Relaxed structures: YLuAl2O6

In YLuAl2O6, every Lu atom was replaced by Ti or La. Each began in the structure of YLuAl2O6, and the atoms and the lattice relaxed within its symmetry.

YLuAl2O6 (R3), relaxed in r2SCAN (VASP):
{"group": "R3", "cell": {"a": 5.306, "c": 13.738}, "sites": [["Al", "3a", 0, 0, 0.1472], ["Al", "3a", 0, 0, 0.3509], ["Lu", "3a", 0, 0, 0.6453], ["O", "9b", 0.0036, 0.345, 0.7482], ["O", "9b", 0.0154, 0.7432, 0.2486], ["Y", "3a", 0, 0, 0.8662]]}

YTiAl2O6 (R3), spin-polarized, relaxed in PBEsol (VASP):
{"group": "R3", "cell": {"a": 5.151, "c": 13.333}, "sites": [["Al", "3a", 0, 0, 0.1448], ["Al", "3a", 0, 0, 0.3509], ["O", "9b", 0.0115, 0.3418, 0.7442], ["O", "9b", 0.0339, 0.6123, 0.9155], ["Ti", "3a", 0, 0, 0.6542], ["Y", "3a", 0, 0, 0.871]]}

YLaAl2O6 (R3), relaxed in PBEsol (VASP):
{"group": "R3", "cell": {"a": 5.434, "c": 13.713}, "sites": [["Al", "3a", 0, 0, 0.155], ["Al", "3a", 0, 0, 0.3539], ["La", "3a", 0, 0, 0.5896], ["O", "9b", 0.0519, 0.3545, 0.0984], ["O", "9b", 0.1071, 0.7289, 0.9232], ["Y", "3a", 0, 0, 0.8366]]}

YLaAl2O6 (R3), held on the lattice of YLuAl2O6, relaxed in r2SCAN (VASP):
{"group": "R3", "cell": {"a": 5.305, "c": 13.741}, "sites": [["Al", "3a", 0, 0, 0.1552], ["Al", "3a", 0, 0, 0.3541], ["La", "3a", 0, 0, 0.5934], ["O", "9b", 0.0553, 0.351, 0.0973], ["O", "9b", 0.112, 0.7372, 0.924], ["Y", "3a", 0, 0, 0.8333]]}

YLaAl2O6 (R3), held on the lattice of YLuAl2O6, relaxed in PBEsol (VASP):
{"group": "R3", "cell": {"a": 5.294, "c": 13.749}, "sites": [["Al", "3a", 0, 0, 0.6459], ["Al", "3a", 0, 0, 0.8447], ["La", "3a", 0, 0, 0.4082], ["O", "9b", 0.0186, 0.3886, 0.2354], ["O", "9b", 0.0391, 0.5944, 0.4092], ["Y", "3a", 0, 0, 0.1674]]}
